Relaxed structures: Sc4SiTe3

One point defect at a time was put into Sc4SiTe3: Si vacancy; Sc-on-Te antisite (site 2 of 3). The perfect cell has 32 atoms. Its lattice was held, and the atoms relaxed.

Sc4SiTe3 (P2/c), relaxed in r2SCAN:
{"group": "P2/c", "cell": {"a": 7.145, "b": 8.233, "c": 7.04, "beta": 109.14}, "sites": [["Sc", "4g", 0.2186, 0.111, 0.002], ["Sc", "4g", 0.2284, 0.3426, 0.4739], ["Si", "2e", 0, 0.1163, 0.25], ["Te", "2e", 0, 0.3806, 0.75], ["Te", "2f", 0.5, 0.1231, 0.75], ["Te", "2f", 0.5, 0.3803, 0.25]]}

Sc4SiTe3 (P2/c), relaxed in PBEsol:
{"group": "P2/c", "cell": {"a": 7.048, "b": 8.113, "c": 6.938, "beta": 109.17}, "sites": [["Sc", "4g", 0.2215, 0.1133, 0.0021], ["Sc", "4g", 0.2292, 0.3444, 0.476], ["Si", "2e", 0, 0.1156, 0.25], ["Te", "2e", 0, 0.3807, 0.75], ["Te", "2f", 0.5, 0.1223, 0.75], ["Te", "2f", 0.5, 0.3824, 0.25]]}

A neutral Si vacancy in Sc4SiTe3 (P2/c), 32-atom cell, relaxed in r2SCAN:
31
Lattice="4.8381 0 6.6509 0 8.2327 0 -9.4526 0 6.6523" pbc="T T T"
Te -0.577 5.09 1.663
Sc -2.766 0.861 3.442
Sc 0.668 3.052 3.35
Sc 0.402 7.245 3.427
Sc -2.829 5.434 3.522
Te -5.303 1.002 4.989
Te 1.842 1.007 4.988
Te -1.732 3.117 4.974
Te -5.303 5.089 4.989
Te 1.842 5.173 4.988
Si -1.717 7.261 5.028
Sc -7.841 0.861 6.536
Sc -7.777 5.434 6.456
Sc -0.63 5.367 6.523
Sc 3.282 7.245 6.55
Sc 3.016 3.052 6.626
Sc -0.759 0.911 6.674
Sc -3.871 7.301 6.653
Sc -3.983 2.813 6.841
Si -2.884 0.941 8.314
Te -6.496 3.093 8.283
Te 0.728 3.093 8.346
Te -2.884 5.094 8.314
Te -6.508 7.232 8.327
Te 0.74 7.232 8.302
Sc -1.786 2.813 9.788
Sc -5.009 0.911 9.955
Sc -1.898 7.301 9.976
Sc -5.138 5.367 10.106
Si -4.051 7.261 11.601
Te -4.036 3.117 11.655

A neutral Si vacancy in Sc4SiTe3 (P2/c), 32-atom cell, relaxed in PBEsol:
31
Lattice="4.7716 0 6.5517 0 8.1125 0 -9.3252 0 6.5549" pbc="T T T"
Te -0.569 5.006 1.638
Sc 0.675 3.033 3.327
Sc -2.749 0.848 3.381
Sc 0.393 7.143 3.351
Sc -2.794 5.351 3.453
Te -5.232 0.991 4.916
Te 1.817 0.981 4.914
Te -1.722 3.066 4.884
Te -5.232 4.989 4.916
Te 1.817 5.135 4.914
Si -1.694 7.153 4.97
Sc -0.614 5.24 6.44
Sc -7.669 5.351 6.378
Sc -7.714 0.848 6.451
Sc 2.958 3.033 6.502
Sc 3.24 7.143 6.477
Sc -0.728 0.929 6.576
Sc -3.857 7.175 6.553
Sc -3.924 2.787 6.734
Te -6.408 3.063 8.15
Si -2.846 0.912 8.192
Te 0.716 3.063 8.233
Te -2.846 5.027 8.192
Te -6.407 7.125 8.218
Te 0.715 7.125 8.165
Sc -1.768 2.787 9.649
Sc -4.964 0.929 9.807
Sc -1.835 7.175 9.83
Sc -5.078 5.24 9.943
Si -3.998 7.153 11.414
Te -3.97 3.066 11.499

A neutral Sc-on-Te antisite (site 2 of 3) in Sc4SiTe3 (P2/c), 32-atom cell, relaxed in r2SCAN:
32
Lattice="4.8381 0 6.6509 0 8.2327 0 -9.4526 0 6.6523" pbc="T T T"
Si -0.527 0.94 1.644
Te -0.358 5.003 1.683
Sc -2.703 0.882 3.264
Sc 0.415 7.326 3.349
Sc -2.74 5.378 3.445
Sc -0.017 2.716 3.525
Te 1.896 4.978 4.844
Te 1.923 1.074 4.895
Te -5.248 5.148 4.903
Te -5.274 1.043 4.976
Si -1.711 7.263 4.973
Te -2.131 3.11 5.244
Sc -7.662 5.421 6.337
Sc -0.58 5.359 6.395
Sc -0.674 0.902 6.618
Sc -3.846 7.319 6.603
Sc 3.321 7.302 6.64
Sc -7.77 0.95 6.674
Sc 3.197 2.817 6.85
Sc -4.538 2.948 7.118
Si -2.861 1.007 8.239
Te 0.745 7.166 8.244
Te 0.705 3.12 8.271
Te -2.826 5.119 8.265
Te -6.427 7.144 8.304
Sc -7.067 3.45 8.893
Sc -1.743 2.834 9.778
Sc -4.96 0.903 9.888
Sc -1.858 7.355 9.94
Sc -4.969 5.451 10.137
Te -4.007 3.115 11.626
Si -3.975 7.339 11.638

A neutral Sc-on-Te antisite (site 2 of 3) in Sc4SiTe3 (P2/c), 32-atom cell, relaxed in PBEsol:
32
Lattice="4.7716 0 6.5517 0 8.1125 0 -9.3252 0 6.5549" pbc="T T T"
Si -0.497 0.952 1.637
Te -0.33 4.951 1.659
Sc -2.69 0.893 3.198
Sc 0.434 7.218 3.319
Sc -2.678 5.277 3.37
Sc -0.071 2.738 3.53
Te 1.917 1.1 4.791
Te 1.868 4.9 4.771
Te -5.161 5.061 4.806
Te -5.189 1.019 4.897
Si -1.695 7.175 4.898
Te -2.172 3.046 5.218
Sc -7.529 5.308 6.263
Sc -0.572 5.269 6.297
Sc -7.665 0.937 6.542
Sc -0.607 0.904 6.511
Sc -3.821 7.19 6.509
Sc 3.261 7.194 6.542
Sc 3.145 2.813 6.758
Sc -4.511 2.912 7.013
Si -2.807 1.002 8.084
Te -2.788 5.032 8.131
Te 0.736 7.054 8.123
Te 0.684 3.1 8.156
Te -6.35 7.073 8.179
Sc -6.992 3.288 8.805
Sc -4.86 0.875 9.745
Sc -1.729 2.804 9.659
Sc -1.814 7.236 9.77
Sc -4.922 5.359 9.956
Te -3.976 3.072 11.449
Si -3.913 7.208 11.467
